Computed properties of KWOsO6 (P312)

This crystal was derived from KCrOsO6 (P312) by replacing Cr by W.

Method
We optimised the atoms and lattice with plane-wave r2SCAN in VASP, keeping the symmetry. We then ran the hybrid HSE06 (VASP) on the result. For comparison we relaxed it with PBEsol (VASP).

Computing times, on virtual CPUs of a shared AMD EPYC server
Method | k-points | One run
r2SCAN (VASP) | 7×7×5 | 3.5 min on 4 CPUs
PBEsol (VASP) | 7×7×5 | 2.8 min on 2 CPUs
TM (VASP) | 7×7×5 | 5.7 min on 2 CPUs
SCAN (VASP) | 7×7×5 | 3.1 min on 8 CPUs
HSE06 (VASP) | 4×4×3 | 11 min on 16 CPUs
One run is the wall time to compute the 9-atom cell from scratch, at fixed geometry with those k-points, plus any analysis of its bands, orbitals and charges, which differs between methods.

Spin-orbit coupling is left out of the properties listed below, though the crystal holds Os and W. Optical values are for the mean permittivity over polarisations, from direct transitions, broadened by 0.1 eV or more, and lack excitons, local fields and phonons. They have a k-mesh of their own (10×10×8), which can leave them a few per cent off. For HSE06 they come from the transitions of r2SCAN, all moved by the difference between the direct gaps, which can jump by a few tenths of an eV where that gap changes its k-point or its bands. The onset of absorption is not the band gap. In tests on known crystals, it was typically 23% too low in PBEsol and 8% too low in r2SCAN, but 9% too high with the hybrid HSE06. Where d or f shells are partly filled, semilocal DFT can put their empty levels several eV too low, or make an insulator a metal, and the spectrum is then far off. In tests on transparent crystals, the index at 589 nm was typically 11% too high in PBEsol and 6% too high in r2SCAN, and 3 or 4% off with the hybrid HSE06. The spins were started parallel, and another order may lie lower.

Structure
The crystal is trigonal (P312). Its primitive cell in extended XYZ format, in Å:
9
Lattice="5.2416 0 0 -2.6208 4.5394 0 0 0 5.8773" pbc="T T T"
O -0.605 4.515 4.014
O -0.986 1.758 4.014
O 1.592 2.806 4.014
O -1.592 2.806 1.863
O 0.605 4.515 1.863
O 0.986 1.758 1.863
K 0 0 0
W 0 3.026 2.939
Os 2.621 1.513 2.939

K has 6 O at 2.74 Å; Os has 6 O at 1.97 Å; W has 6 O at 1.93 Å.

Stability
At 0 K, the machine-learned potential PET-OMat-S finds no imaginary vibration in a supercell of 72 atoms.

Properties
Property | r2SCAN | HSE06 | PBEsol
Band gap (eV) | 0.69 | 1.82 | 0.00
Formation energy (eV/atom) | −1.772 | n/a | −1.649
Spin moment per atom (μB) | 0.33 | 0.33 | 0.33
Volume per atom (Å³) | 15.54 | n/a | 15.49
Onset of strong absorption (10 per μm), in eV | 2.61 | 3.69 | n/a
Reflectance at 589 nm (%) | 19.3 | 14.1 | 28.1

In r2SCAN the valence edge is mainly O p and Os d; the conduction edge is mainly Os d and W d.